Relaxed structures: ZrNb2Si2C5

In ZrNb2Si2C5, one C atom in 20 (next to 4 Nb) was replaced by B, As or Sn. All runs used one cell of 40 atoms, in which the atoms and the lattice relaxed.

ZrNb2Si2C5 (P3m1), relaxed in r2SCAN+SOC:
{"group": "P3m1", "cell": {"a": 3.289, "c": 13.932}, "sites": [["C", "1a", 0, 0, 0.0478], ["C", "1a", 0, 0, 0.4535], ["C", "1b", "1/3", "2/3", 0.2252], ["C", "1b", "1/3", "2/3", 0.8708], ["C", "1c", "2/3", "1/3", 0.6608], ["Nb", "1a", 0, 0, 0.6015], ["Nb", "1c", "2/3", "1/3", 0.8077], ["Si", "1a", 0, 0, 0.1863], ["Si", "1b", "1/3", "2/3", 0.0076], ["Zr", "1b", "1/3", "2/3", 0.3887]]}

B substituting for C (next to 4 Nb) in ZrNb2Si2C5 (P3m1), 1 in 20, relaxed in r2SCAN:
{"group": "P3m1", "cell": {"a": 6.586, "c": 13.971}, "sites": [["B", "1a", 0, 0, 0.3345], ["C", "1b", "1/3", "2/3", 0.1298], ["C", "1b", "1/3", "2/3", 0.7749], ["C", "1c", "2/3", "1/3", 0.546], ["C", "1c", "2/3", "1/3", 0.9511], ["C", "3d", 0.1664, 0.3328, 0.5487], ["C", "3d", 0.1668, 0.3335, 0.952], ["C", "3d", 0.3333, 0.1667, 0.7748], ["C", "3d", 0.3399, 0.1699, 0.1278], ["C", "3d", 0.5001, 0.0002, 0.3399], ["Nb", "1a", 0, 0, 0.1841], ["Nb", "1c", "2/3", "1/3", 0.3975], ["Nb", "3d", 0.1695, 0.339, 0.4007], ["Nb", "3d", 0.5004, 0.0008, 0.1934], ["Si", "1b", "1/3", "2/3", 0.9929], ["Si", "1c", "2/3", "1/3", 0.8134], ["Si", "3d", 0.1668, 0.3335, 0.8138], ["Si", "3d", 0.3344, 0.1672, 0.9917], ["Zr", "1b", "1/3", "2/3", 0.6123], ["Zr", "3d", 0.3343, 0.1671, 0.6118]]}

B substituting for C (next to 4 Nb) in ZrNb2Si2C5 (P3m1), 1 in 20, relaxed in PBEsol:
{"group": "P3m1", "cell": {"a": 6.541, "c": 13.938}, "sites": [["B", "1a", 0, 0, 0.3339], ["C", "1b", "1/3", "2/3", 0.1297], ["C", "1b", "1/3", "2/3", 0.7747], ["C", "1c", "2/3", "1/3", 0.5455], ["C", "1c", "2/3", "1/3", 0.9509], ["C", "3d", 0.1662, 0.3324, 0.5486], ["C", "3d", 0.1668, 0.3336, 0.9518], ["C", "3d", 0.3333, 0.1666, 0.7748], ["C", "3d", 0.3405, 0.1703, 0.1276], ["C", "3d", 0.5, 0, 0.3401], ["Nb", "1a", 0, 0, 0.1834], ["Nb", "1c", "2/3", "1/3", 0.3981], ["Nb", "3d", 0.1697, 0.3394, 0.4017], ["Nb", "3d", 0.5003, 0.0006, 0.194], ["Si", "1b", "1/3", "2/3", 0.9923], ["Si", "1c", "2/3", "1/3", 0.8128], ["Si", "3d", 0.1668, 0.3336, 0.8132], ["Si", "3d", 0.3343, 0.1672, 0.9909], ["Zr", "1b", "1/3", "2/3", 0.6127], ["Zr", "3d", 0.3346, 0.1673, 0.6126]]}

B substituting for C (next to 4 Nb) in ZrNb2Si2C5 (P3m1), 1 in 20, relaxed in r2SCAN+SOC:
{"group": "P3m1", "cell": {"a": 6.586, "c": 13.97}, "sites": [["B", "1a", 0, 0, 0.3348], ["C", "1b", "1/3", "2/3", 0.1298], ["C", "1b", "1/3", "2/3", 0.7749], ["C", "1c", "2/3", "1/3", 0.5458], ["C", "1c", "2/3", "1/3", 0.9511], ["C", "3d", 0.1664, 0.3328, 0.5488], ["C", "3d", 0.1668, 0.3335, 0.9519], ["C", "3d", 0.3333, 0.1667, 0.7748], ["C", "3d", 0.3396, 0.1698, 0.1278], ["C", "3d", 0.5001, 0.0001, 0.3398], ["Nb", "1a", 0, 0, 0.1843], ["Nb", "1c", "2/3", "1/3", 0.3973], ["Nb", "3d", 0.1696, 0.3392, 0.4007], ["Nb", "3d", 0.5004, 0.0008, 0.1933], ["Si", "1b", "1/3", "2/3", 0.9929], ["Si", "1c", "2/3", "1/3", 0.8134], ["Si", "3d", 0.1668, 0.3335, 0.8138], ["Si", "3d", 0.3344, 0.1672, 0.9917], ["Zr", "1b", "1/3", "2/3", 0.6123], ["Zr", "3d", 0.3344, 0.1672, 0.6119]]}

B substituting for C (next to 4 Nb) in ZrNb2Si2C5 (P3m1), 1 in 20, relaxed in HSE06:
{"group": "P3m1", "cell": {"a": 6.569, "c": 13.891}, "sites": [["B", "1a", 0, 0, 0.3344], ["C", "1b", "1/3", "2/3", 0.1306], ["C", "1b", "1/3", "2/3", 0.7745], ["C", "1c", "2/3", "1/3", 0.546], ["C", "1c", "2/3", "1/3", 0.9512], ["C", "3d", 0.1665, 0.333, 0.5485], ["C", "3d", 0.1667, 0.3335, 0.9521], ["C", "3d", 0.3333, 0.1667, 0.7743], ["C", "3d", 0.3403, 0.1701, 0.1287], ["C", "3d", 0.5001, 0.0001, 0.3402], ["Nb", "1a", 0, 0, 0.1846], ["Nb", "1c", "2/3", "1/3", 0.3974], ["Nb", "3d", 0.1695, 0.3389, 0.4004], ["Nb", "3d", 0.5003, 0.0006, 0.194], ["Si", "1b", "1/3", "2/3", 0.9927], ["Si", "1c", "2/3", "1/3", 0.8132], ["Si", "3d", 0.1667, 0.3335, 0.8137], ["Si", "3d", 0.3345, 0.1672, 0.9915], ["Zr", "1b", "1/3", "2/3", 0.6117], ["Zr", "3d", 0.3341, 0.1671, 0.6111]]}

As substituting for C (next to 4 Nb) in ZrNb2Si2C5 (P3m1), 1 in 20, relaxed in r2SCAN:
{"group": "P3m1", "cell": {"a": 6.577, "c": 14.232}, "sites": [["As", "1a", 0, 0, 0.3158], ["C", "1b", "1/3", "2/3", 0.129], ["C", "1b", "1/3", "2/3", 0.7779], ["C", "1c", "2/3", "1/3", 0.5461], ["C", "1c", "2/3", "1/3", 0.9477], ["C", "3d", 0.1655, 0.3311, 0.5555], ["C", "3d", 0.1668, 0.3336, 0.9517], ["C", "3d", 0.333, 0.1665, 0.7767], ["C", "3d", 0.3575, 0.1788, 0.1223], ["C", "3d", 0.5024, 0.0048, 0.3393], ["Nb", "1a", 0, 0, 0.1481], ["Nb", "1c", "2/3", "1/3", 0.3982], ["Nb", "3d", 0.0002, 0.5001, 0.1934], ["Nb", "3d", 0.1847, 0.3694, 0.4126], ["Si", "1b", "1/3", "2/3", 0.9934], ["Si", "1c", "2/3", "1/3", 0.8129], ["Si", "3d", 0.1668, 0.3335, 0.8151], ["Si", "3d", 0.3397, 0.1699, 0.9887], ["Zr", "1b", "1/3", "2/3", 0.618], ["Zr", "3d", 0.3376, 0.1688, 0.6157]]}

As substituting for C (next to 4 Nb) in ZrNb2Si2C5 (P3m1), 1 in 20, relaxed in PBEsol:
{"group": "P3m1", "cell": {"a": 6.529, "c": 14.188}, "sites": [["As", "1a", 0, 0, 0.312], ["C", "1b", "1/3", "2/3", 0.1282], ["C", "1b", "1/3", "2/3", 0.7779], ["C", "1c", "2/3", "1/3", 0.5464], ["C", "1c", "2/3", "1/3", 0.9477], ["C", "3d", 0.1651, 0.3302, 0.5553], ["C", "3d", 0.1667, 0.3335, 0.9519], ["C", "3d", 0.3329, 0.1665, 0.7771], ["C", "3d", 0.3618, 0.1809, 0.1229], ["C", "3d", 0.5023, 0.0046, 0.3399], ["Nb", "1a", 0, 0, 0.1432], ["Nb", "1c", "2/3", "1/3", 0.3996], ["Nb", "3d", 0.0024, 0.5012, 0.1944], ["Nb", "3d", 0.1835, 0.3671, 0.4129], ["Si", "1b", "1/3", "2/3", 0.9929], ["Si", "1c", "2/3", "1/3", 0.8124], ["Si", "3d", 0.1666, 0.3333, 0.8146], ["Si", "3d", 0.3397, 0.1699, 0.9883], ["Zr", "1b", "1/3", "2/3", 0.6179], ["Zr", "3d", 0.3377, 0.1689, 0.6166]]}

As substituting for C (next to 4 Nb) in ZrNb2Si2C5 (P3m1), 1 in 20, relaxed in r2SCAN+SOC:
{"group": "P3m1", "cell": {"a": 6.577, "c": 14.231}, "sites": [["As", "1a", 0, 0, 0.3158], ["C", "1b", "1/3", "2/3", 0.129], ["C", "1b", "1/3", "2/3", 0.7779], ["C", "1c", "2/3", "1/3", 0.5461], ["C", "1c", "2/3", "1/3", 0.9477], ["C", "3d", 0.1656, 0.3311, 0.5555], ["C", "3d", 0.1668, 0.3336, 0.9517], ["C", "3d", 0.333, 0.1665, 0.7767], ["C", "3d", 0.3574, 0.1787, 0.1224], ["C", "3d", 0.5024, 0.0047, 0.3392], ["Nb", "1a", 0, 0, 0.1481], ["Nb", "1c", "2/3", "1/3", 0.3982], ["Nb", "3d", 0.0002, 0.5001, 0.1934], ["Nb", "3d", 0.1847, 0.3695, 0.4126], ["Si", "1b", "1/3", "2/3", 0.9934], ["Si", "1c", "2/3", "1/3", 0.8129], ["Si", "3d", 0.1668, 0.3335, 0.8151], ["Si", "3d", 0.3397, 0.1699, 0.9887], ["Zr", "1b", "1/3", "2/3", 0.618], ["Zr", "3d", 0.3376, 0.1688, 0.6157]]}

As substituting for C (next to 4 Nb) in ZrNb2Si2C5 (P3m1), 1 in 20, relaxed in HSE06:
{"group": "P3m1", "cell": {"a": 6.556, "c": 14.158}, "sites": [["As", "1a", 0, 0, 0.3144], ["C", "1b", "1/3", "2/3", 0.1299], ["C", "1b", "1/3", "2/3", 0.7778], ["C", "1c", "2/3", "1/3", 0.5464], ["C", "1c", "2/3", "1/3", 0.9477], ["C", "3d", 0.1658, 0.3316, 0.5552], ["C", "3d", 0.1668, 0.3335, 0.952], ["C", "3d", 0.3329, 0.1665, 0.7764], ["C", "3d", 0.3583, 0.1792, 0.1231], ["C", "3d", 0.5021, 0.0043, 0.3398], ["Nb", "1a", 0, 0, 0.1466], ["Nb", "1c", "2/3", "1/3", 0.3984], ["Nb", "3d", 0.0002, 0.5001, 0.1942], ["Nb", "3d", 0.1841, 0.3682, 0.4125], ["Si", "1b", "1/3", "2/3", 0.9934], ["Si", "1c", "2/3", "1/3", 0.8126], ["Si", "3d", 0.1667, 0.3334, 0.815], ["Si", "3d", 0.3402, 0.1701, 0.9884], ["Zr", "1b", "1/3", "2/3", 0.6178], ["Zr", "3d", 0.3375, 0.1687, 0.6151]]}

Sn substituting for C (next to 4 Nb) in ZrNb2Si2C5 (P3m1), 1 in 20, relaxed in r2SCAN:
{"group": "P3m1", "cell": {"a": 6.563, "c": 14.36}, "sites": [["C", "1b", "1/3", "2/3", 0.127], ["C", "1b", "1/3", "2/3", 0.7805], ["C", "1c", "2/3", "1/3", 0.5459], ["C", "1c", "2/3", "1/3", 0.9461], ["C", "3d", 0.1651, 0.3302, 0.559], ["C", "3d", 0.1667, 0.3334, 0.9522], ["C", "3d", 0.3329, 0.1665, 0.778], ["C", "3d", 0.3669, 0.1834, 0.1205], ["C", "3d", 0.5018, 0.0037, 0.3405], ["Nb", "1a", 0, 0, 0.1242], ["Nb", "1c", "2/3", "1/3", 0.3981], ["Nb", "3d", 0.0044, 0.5022, 0.1941], ["Nb", "3d", 0.1879, 0.3758, 0.4181], ["Si", "1b", "1/3", "2/3", 0.9937], ["Si", "1c", "2/3", "1/3", 0.8125], ["Si", "3d", 0.1664, 0.3328, 0.8159], ["Si", "3d", 0.3447, 0.1723, 0.9875], ["Sn", "1a", 0, 0, 0.3012], ["Zr", "1b", "1/3", "2/3", 0.6212], ["Zr", "3d", 0.3395, 0.1697, 0.6173]]}

Sn substituting for C (next to 4 Nb) in ZrNb2Si2C5 (P3m1), 1 in 20, relaxed in PBEsol:
{"group": "P3m1", "cell": {"a": 6.513, "c": 14.324}, "sites": [["C", "1b", "1/3", "2/3", 0.1263], ["C", "1b", "1/3", "2/3", 0.7805], ["C", "1c", "2/3", "1/3", 0.5451], ["C", "1c", "2/3", "1/3", 0.9462], ["C", "3d", 0.1645, 0.329, 0.5592], ["C", "3d", 0.1666, 0.3332, 0.9522], ["C", "3d", 0.3329, 0.1665, 0.7782], ["C", "3d", 0.3685, 0.1843, 0.1209], ["C", "3d", 0.5016, 0.0031, 0.3403], ["Nb", "1a", 0, 0, 0.1217], ["Nb", "1c", "2/3", "1/3", 0.3985], ["Nb", "3d", 0.0055, 0.5028, 0.1946], ["Nb", "3d", 0.1879, 0.3759, 0.4193], ["Si", "1b", "1/3", "2/3", 0.9932], ["Si", "1c", "2/3", "1/3", 0.8121], ["Si", "3d", 0.1663, 0.3327, 0.8154], ["Si", "3d", 0.344, 0.172, 0.9869], ["Sn", "1a", 0, 0, 0.2995], ["Zr", "1b", "1/3", "2/3", 0.6215], ["Zr", "3d", 0.3403, 0.1702, 0.6183]]}

Sn substituting for C (next to 4 Nb) in ZrNb2Si2C5 (P3m1), 1 in 20, relaxed in r2SCAN+SOC:
{"group": "P3m1", "cell": {"a": 6.563, "c": 14.358}, "sites": [["C", "1b", "1/3", "2/3", 0.127], ["C", "1b", "1/3", "2/3", 0.7805], ["C", "1c", "2/3", "1/3", 0.5459], ["C", "1c", "2/3", "1/3", 0.9461], ["C", "3d", 0.1652, 0.3303, 0.559], ["C", "3d", 0.1667, 0.3334, 0.9522], ["C", "3d", 0.333, 0.1665, 0.778], ["C", "3d", 0.3666, 0.1833, 0.1206], ["C", "3d", 0.5018, 0.0036, 0.3405], ["Nb", "1a", 0, 0, 0.1244], ["Nb", "1c", "2/3", "1/3", 0.3981], ["Nb", "3d", 0.0043, 0.5022, 0.1941], ["Nb", "3d", 0.188, 0.3759, 0.4181], ["Si", "1b", "1/3", "2/3", 0.9937], ["Si", "1c", "2/3", "1/3", 0.8126], ["Si", "3d", 0.1664, 0.3329, 0.8159], ["Si", "3d", 0.3446, 0.1723, 0.9875], ["Sn", "1a", 0, 0, 0.3013], ["Zr", "1b", "1/3", "2/3", 0.6212], ["Zr", "3d", 0.3394, 0.1697, 0.6173]]}

Sn substituting for C (next to 4 Nb) in ZrNb2Si2C5 (P3m1), 1 in 20, relaxed in HSE06:
{"group": "P3m1", "cell": {"a": 6.54, "c": 14.286}, "sites": [["C", "1b", "1/3", "2/3", 0.1273], ["C", "1b", "1/3", "2/3", 0.7802], ["C", "1c", "2/3", "1/3", 0.5461], ["C", "1c", "2/3", "1/3", 0.9463], ["C", "3d", 0.1651, 0.3302, 0.5586], ["C", "3d", 0.1666, 0.3332, 0.9524], ["C", "3d", 0.333, 0.1665, 0.7777], ["C", "3d", 0.367, 0.1835, 0.1213], ["C", "3d", 0.5015, 0.0031, 0.341], ["Nb", "1a", 0, 0, 0.1236], ["Nb", "1c", "2/3", "1/3", 0.3983], ["Nb", "3d", 0.0054, 0.5027, 0.1949], ["Nb", "3d", 0.1875, 0.3751, 0.4182], ["Si", "1b", "1/3", "2/3", 0.9934], ["Si", "1c", "2/3", "1/3", 0.8124], ["Si", "3d", 0.1664, 0.3328, 0.8158], ["Si", "3d", 0.3449, 0.1724, 0.9872], ["Sn", "1a", 0, 0, 0.3003], ["Zr", "1b", "1/3", "2/3", 0.6207], ["Zr", "3d", 0.3393, 0.1696, 0.6167]]}
